Relaxed structures: Al4Te2SeS

The amount of Sn in strained Al4Te2SeS was varied, by putting it in place of one Al atom (site 1 of 4) in cells of 32, 16 and 8 atoms. In each cell the atoms and the lattice normal to the strained plane relaxed.

Al4Te2SeS (Pm), under +0.5% of biaxial strain in the (100) plane (on the ordered crystal's own axes), relaxed in PBE (GPAW):
{"group": "Pm", "cell": {"a": 6.127, "b": 3.997, "c": 9.571, "beta": 90.94}, "sites": [["Al", "1a", 0.0765, 0, 0.8608], ["Al", "1a", 0.9554, 0, 0.1195], ["Al", "1b", 0.461, 0.5, 0.3793], ["Al", "1b", 0.5993, 0.5, 0.6357], ["S", "1a", 0.779, 0, 0.7034], ["Se", "1b", 0.2879, 0.5, 0.7998], ["Te", "1a", 0.1724, 0, 0.3654], ["Te", "1b", 0.6685, 0.5, 0.1361]]}

Sn substituting for Al (site 1 of 4) in Al4Te2SeS (Pm), under +0.5% of biaxial strain in the (100) plane (on the ordered crystal's own axes), 6.25% Sn, spin-polarized, relaxed in PBE (GPAW):
32
Lattice="7.994 0.0879 -6.2198 -7.994 0.0879 -6.2198 0 9.4827 6.2509" pbc="T T T"
Te 1.998 1.275 -8.3
Te -2.004 1.492 -8.28
S -0.372 6.74 -7.379
Al -0.015 1.214 -6.53
Al 4.012 1.214 -6.53
Al -3.976 1.253 -6.504
Al -0.103 8.336 -5.723
Te 0.033 3.52 -5.166
Te 3.964 3.52 -5.166
Te -3.975 3.584 -5.135
Se 1.998 7.549 -4.637
Se -2.05 7.867 -4.31
Al -5.995 3.46 -3.433
Al -1.942 3.733 -3.383
Al 1.998 3.684 -3.362
Al 5.939 3.733 -3.383
Al 1.998 6.152 -2.554
Al -1.847 6.166 -2.5
Al 5.844 6.166 -2.5
Sn -5.995 6.043 -2.258
Te -1.993 1.404 -2.06
Te 1.998 1.368 -2.01
S 0.094 6.78 -1.376
S 3.903 6.78 -1.376
S -3.625 6.652 -1.16
Al -0.021 1.165 -0.285
Al -3.894 8.248 0.497
Al 0.017 8.222 0.484
Al 3.98 8.222 0.484
Te -0.022 3.496 1.085
Se 1.998 7.717 1.822
Se -1.947 7.779 1.91

Sn substituting for Al (site 1 of 4) in Al4Te2SeS (Pm), under +0.5% of biaxial strain in the (100) plane (on the ordered crystal's own axes), 12.5% Sn, relaxed in PBE (GPAW):
16
Lattice="3.997 0.0956 -6.3584 3.997 -0.0956 6.3584 -3.997 -9.5706 -0.0183" pbc="T T T"
Al 1.998 -6.152 -3.558
Sn 1.998 -3.491 -2.543
Te 1.998 -8.391 -2.113
Te -1.998 -8.108 -2.071
S -0.211 -2.859 -1.266
S 4.208 -2.859 -1.266
Al -0.008 -8.41 -0.336
Al 4.005 -8.41 -0.336
Al -0.037 -1.301 0.458
Al 4.034 -1.301 0.458
Te 0.03 -6.126 1.093
Te 3.967 -6.126 1.093
Se 1.998 -2.056 1.668
Se 5.995 -1.614 1.895
Al 1.998 -5.907 2.908
Al 1.998 -3.453 3.769

Sn substituting for Al (site 1 of 4) in Al4Te2SeS (Pm), under +0.5% of biaxial strain in the (100) plane (on the ordered crystal's own axes), 25% Sn, relaxed in PBE (GPAW):
8
Lattice="-3.997 0 0 0 0.3633 -6.7592 0 -9.5725 0.3921" pbc="T T T"
Al 0 -0.974 -6.415
Te 0 -5.954 -5.095
Se -1.998 -1.097 -5.015
Al -1.998 -5.93 -3.343
Sn -1.998 -3.175 -2.76
Te -1.998 -8.084 -1.746
S 0 -3.178 -1.063
Al 0 -8.444 -0.032
